Relaxed structures: Mg3Zn2O5

The amount of In in Mg3Zn2O5 was varied, by putting it in place of one Zn atom in cells of 50 and 20 atoms. In each cell the atoms and the lattice relaxed.

In substituting for Zn in Mg3Zn2O5 (I4/mmm), 10% In, relaxed in r2SCAN:
{"group": "I4", "cell": {"a": 6.732, "c": 21.448}, "sites": [["In", "2a", 0, 0, 0.1013], ["Mg", "2a", 0, 0, 0.3017], ["Mg", "2a", 0, 0, 0.4984], ["Mg", "2a", 0, 0, 0.8994], ["Mg", "8c", 0.1003, 0.2998, 0.3996], ["Mg", "8c", 0.1004, 0.2994, 0.8014], ["Mg", "8c", 0.1016, 0.3042, 0.9973], ["O", "2a", 0, 0, 0.2038], ["O", "2a", 0, 0, 0.3995], ["O", "2a", 0, 0, 0.5979], ["O", "2a", 0, 0, 0.8022], ["O", "2a", 0, 0, 0.9971], ["O", "8c", 0.0999, 0.2999, 0.8996], ["O", "8c", 0.1, 0.3005, 0.3025], ["O", "8c", 0.1009, 0.2998, 0.4969], ["O", "8c", 0.1019, 0.3001, 0.702], ["O", "8c", 0.1023, 0.3053, 0.0971], ["Zn", "2a", 0, 0, 0.7011], ["Zn", "8c", 0.0962, 0.2965, 0.5997], ["Zn", "8c", 0.1017, 0.3051, 0.2033]]}

In substituting for Zn in Mg3Zn2O5 (I4/mmm), 10% In, relaxed in PBEsol:
{"group": "I4", "cell": {"a": 6.743, "c": 21.438}, "sites": [["In", "2a", 0, 0, 0.1014], ["Mg", "2a", 0, 0, 0.3014], ["Mg", "2a", 0, 0, 0.4988], ["Mg", "2a", 0, 0, 0.8994], ["Mg", "8c", 0.1004, 0.2998, 0.3996], ["Mg", "8c", 0.1004, 0.2994, 0.8009], ["Mg", "8c", 0.1015, 0.3042, 0.9977], ["O", "2a", 0, 0, 0.2035], ["O", "2a", 0, 0, 0.3996], ["O", "2a", 0, 0, 0.5984], ["O", "2a", 0, 0, 0.8017], ["O", "2a", 0, 0, 0.9973], ["O", "8c", 0.0999, 0.2999, 0.8996], ["O", "8c", 0.1, 0.3006, 0.3022], ["O", "8c", 0.1011, 0.2998, 0.4973], ["O", "8c", 0.1022, 0.3056, 0.0977], ["O", "8c", 0.1023, 0.3002, 0.7014], ["Zn", "2a", 0, 0, 0.7008], ["Zn", "8c", 0.0966, 0.2964, 0.5999], ["Zn", "8c", 0.1017, 0.3052, 0.203]]}

In substituting for Zn in Mg3Zn2O5 (I4/mmm), 25% In, spin-polarized, relaxed in r2SCAN:
20
Lattice="-2.9591 2.9591 0 -2.9587 -2.9587 0 -1.4794 -1.4794 11.8865" pbc="T T T"
O -1.479 -1.479 2.026
Mg -2.959 -2.959 2.114
O -4.438 -1.479 2.076
Mg -2.959 0 2.111
Zn -4.438 -1.479 4.134
O -2.959 -2.959 4.28
O -2.959 0 4.28
In -1.479 -1.479 5.038
O -1.479 -1.479 7.471
Zn -2.959 -2.959 7.606
O -4.438 -1.479 7.603
Zn -2.959 0 7.603
O -2.959 -2.959 9.717
Mg -4.438 -1.479 9.725
O -2.959 0 9.72
Mg -1.479 -1.479 9.752
O -4.438 -1.479 11.825
O -1.479 -1.479 11.826
Mg -2.959 -2.959 11.875
Mg -2.959 0 11.856

In substituting for Zn in Mg3Zn2O5 (I4/mmm), 25% In, spin-polarized, relaxed in PBEsol:
20
Lattice="-2.9733 2.9733 0 -2.9728 -2.9728 0 -1.4864 -1.4864 11.7527" pbc="T T T"
O -1.486 -1.486 2.039
Mg -2.973 -2.973 2.123
O -4.459 -1.486 2.083
Mg -2.973 0 2.12
Zn -4.459 -1.486 4.149
O -2.973 -2.973 4.289
O -2.973 0 4.289
In -1.486 -1.486 4.974
O -1.486 -1.486 7.286
Zn -2.973 -2.973 7.48
O -4.459 -1.486 7.464
Zn -2.973 0 7.478
O -2.973 -2.973 9.587
Mg -4.459 -1.486 9.588
Mg -1.486 -1.486 9.623
O -2.973 0 9.589
Mg -2.973 -2.973 11.747
O -4.459 -1.486 11.696
O -1.486 -1.486 11.698
Mg -2.973 0 11.73
